Relaxed structures: Ce2Ru2Al

Films of Ce2Ru2Al were cut with (010) or (110) faces. Each has the bulk's composition, and bare surfaces. The in-plane lattice was held at the bulk's, and all atoms relaxed.

Ce2Ru2Al (Cmce), relaxed in r2SCAN:
{"group": "Cmce", "cell": {"a": 5.883, "b": 10.469, "c": 6.648}, "sites": [["Al", "4a", 0, 0, 0], ["Ce", "8f", 0, 0.1583, 0.5708], ["Ru", "8e", 0.25, 0.1219, 0.25]]}

Ce2Ru2Al (Cmce), relaxed in PBEsol:
{"group": "Cmce", "cell": {"a": 5.829, "b": 9.919, "c": 6.78}, "sites": [["Al", "4a", 0, 0, 0], ["Ce", "8f", 0, 0.1568, 0.4228], ["Ru", "8e", 0.25, 0.1253, 0.75]]}

The (010) surface of Ce2Ru2Al (Cmce), 9.9 Å film, relaxed in r2SCAN:
20
Lattice="6.6489 0 0 0 5.8834 0 0 0 21.0728" pbc="T T F"
Ce 0.16 0 6.112
Ce 3.164 2.942 6.112
Ru 4.987 1.471 6.897
Ru 4.987 4.413 6.897
Al 3.12 0 7.828
Al 0.205 2.942 7.828
Ru 1.662 1.471 9.234
Ru 1.662 4.413 9.234
Ce 6.148 0 9.544
Ce 3.825 2.942 9.544
Ce 2.824 0 11.529
Ce 0.501 2.942 11.529
Ru 4.987 1.471 11.838
Ru 4.987 4.413 11.838
Al 6.444 0 13.245
Al 3.529 2.942 13.245
Ru 1.662 1.471 14.176
Ru 1.662 4.413 14.176
Ce 3.485 0 14.961
Ce 6.489 2.942 14.961

The (010) surface of Ce2Ru2Al (Cmce), 9.9 Å film, relaxed in PBEsol:
20
Lattice="6.78 0 0 0 5.8294 0 0 0 21.0728" pbc="T T F"
Ce 0.211 0 6.365
Ce 3.179 2.915 6.365
Ru 5.085 1.457 7.079
Ru 5.085 4.372 7.079
Al 3.215 0 7.963
Al 0.175 2.915 7.963
Ru 1.695 1.457 9.309
Ru 1.695 4.372 9.309
Ce 6.216 0 9.603
Ce 3.954 2.915 9.603
Ce 2.826 0 11.47
Ce 0.564 2.915 11.47
Ru 5.085 1.457 11.764
Ru 5.085 4.372 11.764
Al 6.605 0 13.11
Al 3.565 2.915 13.11
Ru 1.695 1.457 13.994
Ru 1.695 4.372 13.994
Ce 3.601 0 14.708
Ce 6.569 2.915 14.708

The (110) surface of Ce2Ru2Al (Cmce), 10.1 Å film, relaxed in r2SCAN:
20
Lattice="6.6489 0 0 0 6.0028 0 0 0 22.1162" pbc="T T F"
Ce 0.494 2.875 6.532
Ru 1.413 5.928 6.962
Al 3.277 4.237 7.175
Ru 5.316 2.915 7.712
Ce 6.079 5.898 7.878
Ce 2.82 1.335 8.947
Ru 1.866 4.472 9.388
Al 0.051 2.832 9.846
Ru 4.76 1.269 10.146
Ce 3.845 4.355 10.455
Ce 0.521 5.949 11.661
Ru 1.435 3.033 11.97
Al 3.375 1.469 12.27
Ru 5.191 5.832 12.729
Ce 6.144 2.967 13.169
Ce 2.755 4.407 14.239
Ru 1.991 1.387 14.404
Al 6.601 0.065 14.941
Ru 4.737 4.377 15.154
Ce 3.818 1.427 15.584

The (110) surface of Ce2Ru2Al (Cmce), 10.1 Å film, relaxed in PBEsol:
20
Lattice="6.78 0 0 0 5.7524 0 0 0 22.1162" pbc="T T F"
Ce 0.507 2.792 6.604
Ru 1.404 5.706 7.023
Al 3.354 4.121 7.187
Ru 5.405 2.825 7.752
Ce 6.194 5.673 7.996
Ce 2.866 1.316 8.968
Ru 1.937 4.291 9.406
Al 0.043 2.751 9.851
Ru 4.857 1.235 10.167
Ce 3.944 4.183 10.487
Ce 0.554 5.692 11.629
Ru 1.467 2.887 11.949
Al 3.433 1.371 12.266
Ru 5.327 5.583 12.711
Ce 6.256 2.806 13.148
Ce 2.804 4.202 14.12
Ru 2.015 1.298 14.364
Al 6.744 0.002 14.93
Ru 4.794 4.169 15.093
Ce 3.897 1.33 15.512
